Relaxed structures: SiO2

One point defect at a time was put into SiO2: O vacancy (site 2 of 3); Si vacancy. The perfect cell has 36 atoms. Its lattice was held, and the atoms relaxed.

A neutral O vacancy (site 2 of 3) in SiO2 (C2221), 36-atom cell, relaxed in PBEsol (VASP):
{"group": "C2", "cell": {"a": 14.996, "b": 8.876, "c": 8.315, "beta": 90.0}, "sites": [["O", "2a", 0, 0.2959, 0], ["O", "4c", 0.0253, 0.168, 0.7157], ["O", "4c", 0.0687, 0.4549, 0.7571], ["O", "4c", 0.0689, 0.8768, 0.7084], ["O", "4c", 0.0992, 0.3764, 0.2491], ["O", "4c", 0.0999, 0.9563, 0.2918], ["O", "4c", 0.1353, 0.8446, 0.0013], ["O", "4c", 0.141, 0.6673, 0.2565], ["O", "4c", 0.1771, 0.4926, 0.5062], ["O", "4c", 0.1911, 0.6692, 0.7617], ["O", "4c", 0.234, 0.9597, 0.7676], ["O", "4c", 0.2366, 0.3808, 0.7817], ["Si", "4c", 0.001, 0.3235, 0.1926], ["Si", "4c", 0.0011, 0.0032, 0.358], ["Si", "4c", 0.1578, 0.8369, 0.8108], ["Si", "4c", 0.1596, 0.8364, 0.1911], ["Si", "4c", 0.1685, 0.5001, 0.6998], ["Si", "4c", 0.1704, 0.4997, 0.3121]]}
